Relaxed structures: PdCu6Ge

In PdCu6Ge, every Pd atom was replaced by Li, Ag or Au. Each began in the structure of PdCu6Ge, and the atoms and the lattice relaxed within its symmetry.

PdCu6Ge (P-6m2), relaxed in LDA (VASP):
{"group": "P-6m2", "cell": {"a": 5.133, "c": 4.158}, "sites": [["Cu", "3j", 0.1693, 0.3387, 0], ["Cu", "3k", 0.0071, 0.5035, 0.5], ["Ge", "1b", 0, 0, 0.5], ["Pd", "1e", "2/3", "1/3", 0]]}

PdCu6Ge (P-6m2), relaxed in r2SCAN+rVV10 (VASP):
{"group": "P-6m2", "cell": {"a": 5.193, "c": 4.211}, "sites": [["Cu", "3j", 0.169, 0.3381, 0], ["Cu", "3k", 0.0075, 0.5038, 0.5], ["Ge", "1b", 0, 0, 0.5], ["Pd", "1e", "2/3", "1/3", 0]]}

LiCu6Ge (P-6m2), relaxed in PBEsol (our DFT code):
{"group": "P-6m2", "cell": {"a": 5.091, "c": 4.192}, "sites": [["Cu", "3j", 0.1686, 0.3372, 0], ["Cu", "3k", 0.0019, 0.5009, 0.5], ["Ge", "1b", 0, 0, 0.5], ["Li", "1e", "2/3", "1/3", 0]]}

LiCu6Ge (P-6m2), relaxed in LDA (VASP):
{"group": "P-6m2", "cell": {"a": 5.042, "c": 4.15}, "sites": [["Cu", "3j", 0.1689, 0.3378, 0], ["Cu", "3k", 0.0018, 0.5009, 0.5], ["Ge", "1b", 0, 0, 0.5], ["Li", "1e", "2/3", "1/3", 0]]}

LiCu6Ge (P-6m2), relaxed in r2SCAN+rVV10 (VASP):
{"group": "P-6m2", "cell": {"a": 5.102, "c": 4.203}, "sites": [["Cu", "3j", 0.1688, 0.3377, 0], ["Cu", "3k", 0.0019, 0.501, 0.5], ["Ge", "1b", 0, 0, 0.5], ["Li", "1e", "2/3", "1/3", 0]]}

AgCu6Ge (P-6m2), relaxed in LDA (VASP):
{"group": "P-6m2", "cell": {"a": 5.151, "c": 4.206}, "sites": [["Ag", "1e", "2/3", "1/3", 0], ["Cu", "3j", 0.1687, 0.3374, 0], ["Cu", "3k", 0.0107, 0.5053, 0.5], ["Ge", "1b", 0, 0, 0.5]]}

AgCu6Ge (P-6m2), relaxed in r2SCAN+rVV10 (VASP):
{"group": "P-6m2", "cell": {"a": 5.216, "c": 4.258}, "sites": [["Ag", "1e", "2/3", "1/3", 0], ["Cu", "3j", 0.1684, 0.3369, 0], ["Cu", "3k", 0.0113, 0.5056, 0.5], ["Ge", "1b", 0, 0, 0.5]]}

AuCu6Ge (P-6m2), relaxed in PBEsol (our DFT code):
{"group": "P-6m2", "cell": {"a": 5.222, "c": 4.25}, "sites": [["Au", "1e", "2/3", "1/3", 0], ["Cu", "3j", 0.1682, 0.3364, 0], ["Cu", "3k", 0.0112, 0.5056, 0.5], ["Ge", "1b", 0, 0, 0.5]]}

AuCu6Ge (P-6m2), relaxed in LDA (VASP):
{"group": "P-6m2", "cell": {"a": 5.175, "c": 4.21}, "sites": [["Au", "1e", "2/3", "1/3", 0], ["Cu", "3j", 0.1686, 0.3371, 0], ["Cu", "3k", 0.0119, 0.506, 0.5], ["Ge", "1b", 0, 0, 0.5]]}

AuCu6Ge (P-6m2), relaxed in r2SCAN+rVV10 (VASP):
{"group": "P-6m2", "cell": {"a": 5.238, "c": 4.26}, "sites": [["Au", "1e", "2/3", "1/3", 0], ["Cu", "3j", 0.1682, 0.3364, 0], ["Cu", "3k", 0.0122, 0.5061, 0.5], ["Ge", "1b", 0, 0, 0.5]]}

LiCu6Ge (P-6m2), held on the lattice of PdCu6Ge, relaxed in r2SCAN (our DFT code):
{"group": "P-6m2", "cell": {"a": 5.203, "c": 4.216}, "sites": [["Cu", "3j", 0.1689, 0.3379, 0], ["Cu", "3k", 0.0036, 0.5018, 0.5], ["Ge", "1b", 0, 0, 0.5], ["Li", "1e", "2/3", "1/3", 0]]}

LiCu6Ge (P-6m2), held on the lattice of PdCu6Ge, relaxed in PBEsol (our DFT code):
{"group": "P-6m2", "cell": {"a": 5.179, "c": 4.2}, "sites": [["Cu", "3j", 0.1688, 0.3376, 0], ["Cu", "3k", 0.0032, 0.5016, 0.5], ["Ge", "1b", 0, 0, 0.5], ["Li", "1e", "2/3", "1/3", 0]]}

LiCu6Ge (P-6m2), held on the lattice of PdCu6Ge, relaxed in LDA (VASP):
{"group": "P-6m2", "cell": {"a": 5.133, "c": 4.159}, "sites": [["Cu", "3j", 0.1692, 0.3384, 0], ["Cu", "3k", 0.0032, 0.5016, 0.5], ["Ge", "1b", 0, 0, 0.5], ["Li", "1e", "2/3", "1/3", 0]]}

LiCu6Ge (P-6m2), held on the lattice of PdCu6Ge, relaxed in r2SCAN+rVV10 (VASP):
{"group": "P-6m2", "cell": {"a": 5.192, "c": 4.21}, "sites": [["Cu", "3j", 0.169, 0.3381, 0], ["Cu", "3k", 0.0033, 0.5017, 0.5], ["Ge", "1b", 0, 0, 0.5], ["Li", "1e", "2/3", "1/3", 0]]}
